Relaxed structures: HfTaNb

Films of HfTaNb with (100) faces were cut to different thicknesses. Each has the bulk's composition, and bare surfaces. The in-plane lattice was held at the bulk's, and all atoms relaxed.

HfTaNb (I4mm), relaxed in r2SCAN:
{"group": "I4mm", "cell": {"a": 3.38, "c": 10.207}, "sites": [["Hf", "2a", 0, 0, 0.9999], ["Nb", "2a", 0, 0, 0.3209], ["Ta", "2a", 0, 0, 0.6834]]}

The (100) surface of HfTaNb (I4mm), 5.0 Å film, relaxed in r2SCAN:
9
Lattice="10.2064 0 0 0 3.3803 0 0 0 16.3409" pbc="T T F"
Hf 5.11 1.69 6.551
Nb 8.366 1.69 6.709
Ta 1.872 1.69 6.757
Nb 3.425 0 8.17
Ta 6.842 0 8.17
Hf 10.196 0 8.17
Ta 1.872 1.69 9.584
Nb 8.366 1.69 9.632
Hf 5.11 1.69 9.79

The (100) surface of HfTaNb (I4mm), 5.0 Å film, relaxed in PBEsol:
9
Lattice="10.1435 0 0 0 3.3409 0 0 0 16.3409" pbc="T T F"
Hf 5.079 1.67 6.562
Nb 8.325 1.67 6.722
Ta 1.852 1.67 6.765
Nb 3.408 0 8.17
Ta 6.795 0 8.17
Hf 10.131 0 8.17
Ta 1.852 1.67 9.576
Nb 8.325 1.67 9.618
Hf 5.079 1.67 9.779

The (100) surface of HfTaNb (I4mm), 6.7 Å film, relaxed in r2SCAN:
12
Lattice="10.2064 0 0 0 3.3803 0 0 0 18.0114" pbc="T T F"
Hf 5.143 1.69 6.554
Nb 8.264 1.69 6.627
Ta 1.923 1.69 6.75
Nb 3.428 0 8.141
Hf 10.175 0 8.11
Ta 6.875 0 8.23
Ta 1.771 1.69 9.782
Hf 5.072 1.69 9.902
Nb 8.531 1.69 9.871
Ta 7.026 0 11.261
Nb 3.161 0 11.384
Hf 0.04 0 11.457

The (100) surface of HfTaNb (I4mm), 6.7 Å film, relaxed in PBEsol:
12
Lattice="10.1435 0 0 0 3.3409 0 0 0 18.0114" pbc="T T F"
Hf 5.109 1.67 6.573
Ta 1.92 1.67 6.749
Nb 8.21 1.67 6.655
Hf 10.122 0 8.1
Nb 3.41 0 8.17
Ta 6.816 0 8.244
Ta 1.745 1.67 9.768
Nb 8.482 1.67 9.842
Hf 5.05 1.67 9.911
Ta 6.992 0 11.262
Hf 0.037 0 11.438
Nb 3.138 0 11.356

The (100) surface of HfTaNb (I4mm), 8.4 Å film, relaxed in r2SCAN:
15
Lattice="10.2064 0 0 0 3.3803 0 0 0 19.6818" pbc="T T F"
Hf 5.122 1.69 6.537
Nb 8.374 1.69 6.625
Ta 1.844 1.69 6.77
Nb 3.376 0 8.099
Ta 6.918 0 8.1
Hf 10.181 0 8.193
Ta 1.815 1.69 9.841
Hf 5.118 1.69 9.841
Nb 8.405 1.69 9.841
Hf 10.181 0 11.489
Nb 3.376 0 11.583
Ta 6.918 0 11.582
Ta 1.844 1.69 12.912
Hf 5.122 1.69 13.145
Nb 8.374 1.69 13.057

The (100) surface of HfTaNb (I4mm), 8.4 Å film, relaxed in PBEsol:
15
Lattice="10.1435 0 0 0 3.3409 0 0 0 19.6818" pbc="T T F"
Hf 5.087 1.67 6.548
Nb 8.314 1.67 6.671
Ta 1.844 1.67 6.784
Nb 3.364 0 8.119
Ta 6.854 0 8.123
Hf 10.126 0 8.198
Ta 1.804 1.67 9.841
Hf 5.086 1.67 9.841
Nb 8.364 1.67 9.841
Hf 10.126 0 11.484
Nb 3.364 0 11.563
Ta 6.854 0 11.559
Ta 1.844 1.67 12.898
Nb 8.314 1.67 13.011
Hf 5.087 1.67 13.133
